La6IrSe12 (R-3)

La6IrSe12 was built from La6IrO12 (R-3) by replacing O by Se.

Method
We optimised the atoms and lattice with plane-wave r2SCAN in our DFT code, keeping the symmetry. For comparison we relaxed it with PBEsol (our DFT code) and the machine-learned potential MACE-MPA-0.

Computing times, on virtual CPUs of a shared AMD EPYC server
Method | k-points | One run
r2SCAN (our DFT code) | 5×5×5 | 2.2 min on 6 CPUs
r2SCAN (VASP) | 5×5×5 | not given
PBEsol (our DFT code) | 5×5×5 | 2.6 min on 2 CPUs
r2SCAN (our DFT code, second run) | 5×5×5 | 2.5 min on 4 CPUs
HSE06 (VASP) | 3×3×3 | not given
MACE-MPA-0 | n/a | under 1 s on 1 CPU
One run is the wall time to compute the 19-atom cell from scratch, at fixed geometry with those k-points, plus any analysis of its bands, orbitals and charges, which differs between methods.

A machine-learned potential finds that this structure, once disturbed, distorts and gains at least 46 meV per atom. r2SCAN tends to overstate a metal's moments. The density of states is a broadened average over interpolated bands, and can be 20% or more from the value at the Fermi level itself. The spins were started parallel, and another order may lie lower.

Structure
{"space_group": "R-3 (No. 148, hexagonal axes)", "abc_angstrom": [12.69, 12.69, 12.131], "angles": [90, 90, 120], "sites": [["Se", "18f", 0.1794, 0.218, 0.3996], ["Se", "18f", 0.1899, 0.0588, 0.1125], ["La", "18f", 0.112, 0.3904, 0.0216], ["Ir", "3a", 0, 0, 0]]}

Stability
At 0 K, MACE-MPA-0 finds it unstable against strain.

Properties
Property | Method and value
Formation energy (eV/atom) | r2SCAN gives −1.726, PBEsol gives −1.466, MACE-MPA-0 gives −1.539
Spin moment per atom (μB) | r2SCAN gives 0.11, PBEsol gives 0.03
Volume per atom (Å³) | r2SCAN gives 29.68, PBEsol gives 28.25, MACE-MPA-0 gives 29.60
Density of states within 0.4 eV of E_F (states/eV per atom) | r2SCAN gives 0.74, PBEsol gives 0.82

It has no band gap in r2SCAN, and the states at the Fermi level are mainly Se p. The hybrid HSE06 in our DFT code has no result, as its electronic state failed the program's own checks.